Relaxed structures: Ca2Ni3ZnSi4

One point defect at a time was put into Ca2Ni3ZnSi4: Si vacancy (site 1 of 3); Si vacancy (site 2 of 3); Si vacancy (site 3 of 3). The perfect cell has 30 atoms. Its lattice was held, and the atoms relaxed.

Ca2Ni3ZnSi4 (P-4m2), relaxed in r2SCAN:
{"group": "P-4m2", "cell": {"a": 3.986, "c": 9.721}, "sites": [["Ca", "2g", 0, 0.5, 0.7461], ["Ni", "1a", 0, 0, 0], ["Ni", "2g", 0, 0.5, 0.3792], ["Si", "1c", 0.5, 0.5, 0.5], ["Si", "1d", 0, 0, 0.5], ["Si", "2g", 0, 0.5, 0.1414], ["Zn", "1b", 0.5, 0.5, 0]]}

Ca2Ni3ZnSi4 (P-4m2), relaxed in PBEsol:
{"group": "P-4m2", "cell": {"a": 3.959, "c": 9.683}, "sites": [["Ca", "2g", 0, 0.5, 0.7461], ["Ni", "1a", 0, 0, 0], ["Ni", "2g", 0, 0.5, 0.3784], ["Si", "1c", 0.5, 0.5, 0.5], ["Si", "1d", 0, 0, 0.5], ["Si", "2g", 0, 0.5, 0.1419], ["Zn", "1b", 0.5, 0.5, 0]]}

A neutral Si vacancy (site 1 of 3) in Ca2Ni3ZnSi4 (P-4m2), 30-atom cell, relaxed in r2SCAN:
{"group": "C222", "cell": {"a": 5.636, "b": 16.909, "c": 9.721}, "sites": [["Ca", "4k", 0.25, 0.25, 0.7538], ["Ca", "8l", 0.2492, 0.4165, 0.2617], ["Ni", "2a", 0, 0, 0], ["Ni", "4g", 0, 0.3379, 0], ["Ni", "4k", 0.25, 0.25, 0.3695], ["Ni", "8l", 0.2496, 0.4139, 0.6097], ["Si", "2d", 0, 0, 0.5], ["Si", "4h", 0, 0.1734, 0.5], ["Si", "4h", 0, 0.3278, 0.5], ["Si", "4k", 0.25, 0.25, 0.1325], ["Si", "8l", 0.2498, 0.4188, 0.851], ["Zn", "2b", 0, 0.5, 0], ["Zn", "4g", 0, 0.1595, 0]]}

A neutral Si vacancy (site 1 of 3) in Ca2Ni3ZnSi4 (P-4m2), 30-atom cell, relaxed in PBEsol:
{"group": "C222", "cell": {"a": 5.6, "b": 16.799, "c": 9.683}, "sites": [["Ca", "4k", 0.25, 0.25, 0.7525], ["Ca", "8l", 0.249, 0.0836, 0.2608], ["Ni", "2a", 0, 0, 0], ["Ni", "4g", 0, 0.3379, 0], ["Ni", "4k", 0.25, 0.25, 0.3702], ["Ni", "8l", 0.2428, 0.4161, 0.6097], ["Si", "2d", 0, 0, 0.5], ["Si", "4h", 0, 0.1712, 0.5], ["Si", "4h", 0, 0.328, 0.5], ["Si", "4k", 0.25, 0.25, 0.1334], ["Si", "8l", 0.249, 0.4188, 0.8503], ["Zn", "2b", 0, 0.5, 0], ["Zn", "4g", 0, 0.1597, 0]]}

A neutral Si vacancy (site 2 of 3) in Ca2Ni3ZnSi4 (P-4m2), 30-atom cell, relaxed in r2SCAN:
{"group": "C222", "cell": {"a": 5.636, "b": 16.909, "c": 9.721}, "sites": [["Ca", "4k", 0.25, 0.25, 0.753], ["Ca", "8l", 0.2495, 0.0836, 0.2615], ["Ni", "2a", 0, 0, 0], ["Ni", "4g", 0, 0.3384, 0], ["Ni", "4k", 0.25, 0.25, 0.3703], ["Ni", "8l", 0.2497, 0.0858, 0.6103], ["Si", "2c", 0, 0.5, 0.5], ["Si", "4h", 0, 0.1718, 0.5], ["Si", "4h", 0, 0.3269, 0.5], ["Si", "4k", 0.25, 0.25, 0.1333], ["Si", "8l", 0.2499, 0.4185, 0.851], ["Zn", "2b", 0, 0.5, 0], ["Zn", "4g", 0, 0.1605, 0]]}

A neutral Si vacancy (site 2 of 3) in Ca2Ni3ZnSi4 (P-4m2), 30-atom cell, relaxed in PBEsol:
{"group": "C222", "cell": {"a": 5.6, "b": 16.799, "c": 9.683}, "sites": [["Ca", "4k", 0.25, 0.25, 0.7513], ["Ca", "8l", 0.2487, 0.4163, 0.2604], ["Ni", "2a", 0, 0, 0], ["Ni", "4g", 0, 0.3379, 0], ["Ni", "4k", 0.25, 0.25, 0.3713], ["Ni", "8l", 0.2433, 0.0837, 0.6107], ["Si", "2c", 0, 0.5, 0.5], ["Si", "4h", 0, 0.1712, 0.5], ["Si", "4h", 0, 0.3293, 0.5], ["Si", "4k", 0.25, 0.25, 0.1348], ["Si", "8l", 0.2495, 0.0816, 0.8506], ["Zn", "2b", 0, 0.5, 0], ["Zn", "4g", 0, 0.1611, 0]]}

A neutral Si vacancy (site 3 of 3) in Ca2Ni3ZnSi4 (P-4m2), 30-atom cell, relaxed in r2SCAN:
29
Lattice="3.9856 3.9856 0 -3.9856 7.9711 0 0 0 9.7209" pbc="T T T"
Zn -1.993 5.978 0.024
Ni 0 7.971 0.044
Ni -0.032 4.111 0.097
Ni 0.032 11.831 0.097
Si 1.993 3.986 1.281
Si 1.977 7.939 1.372
Si -1.977 8.003 1.372
Ca -0.018 6.003 2.437
Ca 0.018 9.94 2.437
Ca 0 1.993 2.543
Ni 1.993 3.986 3.598
Ni -1.988 7.969 3.703
Ni 1.988 7.973 3.703
Si 0.027 4.121 4.837
Si 1.863 5.95 4.837
Si -1.863 9.993 4.837
Si -0.027 11.821 4.837
Si -1.993 5.978 4.898
Si 0 7.971 4.902
Ni 0 1.993 5.635
Ni -0.014 6.007 6.14
Ni 0.014 9.936 6.14
Ca -1.922 3.98 7.261
Ca 1.993 3.986 7.255
Ca -2.064 7.977 7.261
Si 0.122 6.02 8.461
Si -0.122 9.923 8.461
Zn 1.538 1.991 9.636
Zn 2.447 5.981 9.636

A neutral Si vacancy (site 3 of 3) in Ca2Ni3ZnSi4 (P-4m2), 30-atom cell, relaxed in PBEsol:
29
Lattice="3.9595 3.9595 0 -3.9595 7.919 0 0 0 9.683" pbc="T T T"
Zn -1.98 5.939 0.018
Ni 0 7.919 0.04
Ni -0.038 4.093 0.088
Ni 0.038 11.745 0.088
Si 1.98 3.959 1.268
Si 1.956 7.875 1.363
Si -1.956 7.963 1.363
Ca -0.014 5.952 2.441
Ca 0.014 9.886 2.441
Ca 0 1.98 2.524
Ni 1.98 3.959 3.576
Ni -1.977 7.921 3.674
Ni 1.977 7.917 3.674
Si 0.026 4.035 4.823
Si 1.911 5.912 4.822
Si -1.911 9.926 4.822
Si -0.026 11.803 4.823
Si -1.98 5.939 4.87
Si 0 7.919 4.875
Ni 0 1.98 5.802
Ni 0.004 5.952 6.1
Ni -0.004 9.885 6.1
Ca -1.923 3.975 7.229
Ca 1.98 3.959 7.232
Ca -2.036 7.903 7.229
Si 0.135 5.988 8.424
Si -0.135 9.85 8.424
Zn 1.475 1.98 9.558
Zn 2.484 5.939 9.558
